Relaxed structures: Nb11CuO12

A second Cu atom was put on Nb sites at different distances from the first, in Cu-doped NbO. All runs used one cell of 24 atoms, in which the atoms and the lattice relaxed.

Nb11CuO12 (I4/mmm), relaxed in PBEsol:
{"group": "I4/mmm", "cell": {"a": 8.398, "c": 8.284}, "sites": [["Cu", "2a", 0, 0, 0], ["Nb", "2b", 0, 0, 0.5], ["Nb", "4c", 0, 0.5, 0], ["Nb", "16n", 0, 0.253, 0.2471], ["O", "8f", 0.25, 0.25, 0.25], ["O", "8i", 0, 0.254, 0], ["O", "8j", 0, 0.2496, 0.5]]}

Nb5CuO6 (Cm), close pair, relaxed in PBEsol:
{"group": "Cm", "cell": {"a": 11.701, "b": 8.428, "c": 8.288, "beta": 134.9}, "sites": [["Cu", "2a", 0.2675, 0, 0.7752], ["Cu", "2a", 0.4926, 0, 0.2256], ["Nb", "2a", 0.0011, 0, 0.2458], ["Nb", "2a", 0.0047, 0, 0.7502], ["Nb", "2a", 0.2543, 0, 0.2496], ["Nb", "2a", 0.2554, 0.5, 0.7544], ["Nb", "2a", 0.2558, 0.5, 0.2632], ["Nb", "2a", 0.4927, 0, 0.7368], ["Nb", "4b", 0.0007, 0.2501, 0.4999], ["Nb", "4b", 0.4942, 0.2567, 0], ["O", "2a", 0.2433, 0, 0.9999], ["O", "2a", 0.247, 0.5, 0], ["O", "2a", 0.2487, 0, 0.4985], ["O", "2a", 0.2503, 0.5, 0.5015], ["O", "4b", 0.0013, 0.2447, 0.2541], ["O", "4b", 0.0023, 0.2508, 0.7547], ["O", "4b", 0.2472, 0.2553, 0.7458], ["O", "4b", 0.2476, 0.2508, 0.2452]]}

Nb5CuO6 (P4/mmm), far pair, relaxed in PBEsol:
{"group": "P4/mmm", "cell": {"a": 5.954, "c": 4.092}, "sites": [["Cu", "1a", 0, 0, 0], ["Nb", "1c", 0.5, 0.5, 0], ["Nb", "4k", 0.2558, 0.2558, 0.5], ["O", "2e", 0, 0.5, 0.5], ["O", "4j", 0.2538, 0.2538, 0]]}
